Computed properties of SrAg4Ge3 (P4/mmm)

This crystal was modelled from SrZn4Ge3 (P4/mmm) by replacing Zn by Ag.

Method
The DFT code relaxed the cell in r2SCAN, with the DFT code's soft PAW datasets, plane waves to 500 eV, Gaussian smearing of 0.1 eV. A copy was also relaxed with the hybrid HSE06, PBEsol and the machine-learned potential MACE-MPA-0.

Computing times, on virtual CPUs of a shared AMD EPYC server
Method | k-points | One run
r2SCAN | 9×9×5 | 57 s on 1 CPU
PBEsol | 9×9×5 | 47 s on 1 CPU
r2SCAN+D3(BJ) | 9×9×5 | 35 s on 1 CPU
HSE06 | 7×7×4 | 45 s on 6 CPUs
HSE12s+SOC | 7×7×4 | 98 s on 16 CPUs
MACE-MPA-0 | n/a | under 1 s on 1 CPU
One run is the wall time to compute the 8-atom cell from scratch, at fixed geometry with those k-points, plus any analysis of its bands, orbitals and charges, which differs between methods.

r2SCAN: This metal's shear constants change too much with the k-mesh or smearing to give. HSE06 tends to make a metal's bands too wide and its moments too large, so a GGA is often nearer to measurement. The density of states is a broadened average over interpolated bands, and can be 20% or more from the value at the Fermi level itself.

Properties
Formation energy (eV/atom): r2SCAN gives −0.138, HSE06 gives −0.118, PBEsol gives −0.174, MACE-MPA-0 gives −0.154
Volume per atom (Å³): r2SCAN gives 20.74, HSE06 gives 20.95, PBEsol gives 20.09, MACE-MPA-0 gives 21.53
Bulk modulus (GPa): r2SCAN gives 73, HSE06 gives 69, PBEsol gives 78, MACE-MPA-0 gives 61
Density of states at E_F (states/eV per atom): r2SCAN gives 0.35, HSE06 gives 0.31, PBEsol gives 0.36
Highest phonon at Γ (cm⁻¹): HSE06 gives 225, PBEsol gives 233, MACE-MPA-0 gives 207

It has no band gap in r2SCAN. It has none in HSE06 or HSE12s+SOC either.

Stability
At 0 K, PBEsol finds no imaginary vibration at the zone centre.

Structure
The crystal is tetragonal (P4/mmm). Its primitive cell in POSCAR format:
SrAg4Ge3
1.0
4.4642 0 0
0 4.4642 0
0 0 8.3255
Ag Ge Sr
4 3 1
Direct
0 0.5 0.3212
0 0.5 0.6788
0.5 0 0.3212
0.5 0 0.6788
0 0 0.5
0.5 0.5 0.1468
0.5 0.5 0.8532
0 0 0